Computed properties of Li2NbOsS6 (R3)

This crystal was built from Li2NbOsO6 (R3; itself made from LiOsO3 by substitution) by replacing O by S.

Method
VASP relaxed the cell in LDA, with PBE PAW potentials (Li_sv, S, Nb_sv, Os), a 520 eV cutoff, Gaussian smearing of 0.1 eV. A copy was also relaxed with the machine-learned potential SevenNet-0.

Computing times, on virtual CPUs of a shared server
Method | k-points | One run
LDA (VASP) | 6×6×6 | 3.4 min on 1 CPU
SCAN (VASP) | 6×6×6 | 5.1 min on 4 CPUs
SevenNet-0 | n/a | under 1 s on 1 CPU
One run is the wall time to compute the 10-atom cell from scratch, at fixed geometry with those k-points, plus any analysis of its bands, orbitals and charges, which differs between methods.

The density of states is a broadened average over interpolated bands, and can be 20% or more from the value at the Fermi level itself. The formation energy's elemental references include the S8 molecule.

Structure
The crystal is trigonal (R3). Its primitive cell in extended XYZ format, in Å:
10
Lattice="-3.0349 -1.7522 -5.2545 0 3.5044 -5.2545 3.0349 -1.7522 -5.2545" pbc="T T T"
Li 0 0 -10.913
Li 0 0 -3.034
S 1.075 -1.7 -6.657
S -2.01 -0.081 -6.657
S 0.935 1.781 -6.657
S 2.006 0.142 -9.31
S -0.88 -1.808 -9.31
S -1.126 1.667 -9.31
Nb 0 0 -8.041
Os 0 0 -0.171

Properties
Method | Formation energy (eV/atom) | Volume per atom (Å³) | Density of states at E_F (states/eV per atom)
LDA | −0.777 | 16.77 | 0.65
SevenNet-0 | −0.565 | 18.17 | n/a

It has no band gap in LDA, and the states at the Fermi level are mainly S p and Os d.

Stability
At 0 K, SevenNet-0 finds it unstable against strain.